Computed properties of LaY2Ga (P4/mmm)

LaY2Ga was modelled from LaY2In (P4/mmm) by replacing In by Ga.

How was it computed?
We optimised the atoms and lattice with plane-wave r2SCAN in our DFT code, keeping the symmetry. For comparison we relaxed it with PBEsol (our DFT code).

Computing times, on virtual CPUs of a shared AMD EPYC server
Method | k-points | One run
r2SCAN (our DFT code) | 11×11×5 | 30 s on 1 CPU
PBEsol (our DFT code) | 11×11×5 | 25 s on 1 CPU
r2SCAN+D3(BJ)-ATM (our DFT code) | 11×11×5 | 22 s on 1 CPU
TASK (VASP) | 11×11×5 | not given
HSE06 (our DFT code) | 9×9×4 | 30 s on 4 CPUs
One run is the wall time to compute the 4-atom cell from scratch, at fixed geometry with those k-points, plus any analysis of its bands, orbitals and charges, which differs between methods.

The plasma energy is the unscreened one, from the bands' slopes on the Fermi surface, which was sampled on a fine grid of its own, and not on the k-mesh. It is not the plasmon's energy, which is shifted by transitions between bands. Among metals that have been measured, Drude fits to optical data mostly come within 10% of such values for simple and noble metals. They are up to about 40% lower for transition metals and their compounds, and lower still for strongly correlated ones. The mean over directions is a root mean square. The product ρλ of resistivity and mean free path follows from the Fermi surface alone, which was sampled on a fine grid of its own, and not on the k-mesh. It assumes one mean free path λ for all electrons, and gives neither ρ nor λ by itself. The smaller it is, the less resistivity a thin film's or wire's surfaces add. As a guide to real films it is rough: among metals that have been measured, fits to resistivity against thickness match it for some, and are larger for most, at times tenfold. The mean over directions is a harmonic one.

Where are the atoms?
The crystal is tetragonal (P4/mmm). Its primitive cell in JSON:
{"lattice_angstrom": [[3.5618, 0.0, 0.0], [0.0, 3.5618, 0.0], [0.0, 0.0, 9.1963]], "species": ["Y", "Y", "Ga", "La"], "fractional": [[0.5, 0.5, 0.3044], [0.5, 0.5, 0.6956], [0.0, 0.0, 0.5], [0.0, 0.0, 0.0]]}

What does the calculation predict?
Property | r2SCAN | PBEsol
Formation energy (eV/atom) | −0.340 | −0.317
Volume per atom (Å³) | 29.17 | 27.30
Drude plasma energy (mean over directions), in eV | 3.50 | 3.67
Resistivity times mean free path, ρλ (mean over directions), in 10⁻¹⁶ Ω m² | 15.9 | 14.3

It has no band gap in r2SCAN, and the states at the Fermi level are mainly Y d and La d. It has none in HSE06 either.

What is known of its stability?
At 0 K, PBEsol finds an imaginary vibration in a supercell of 128 atoms, which may only come from too few k-points.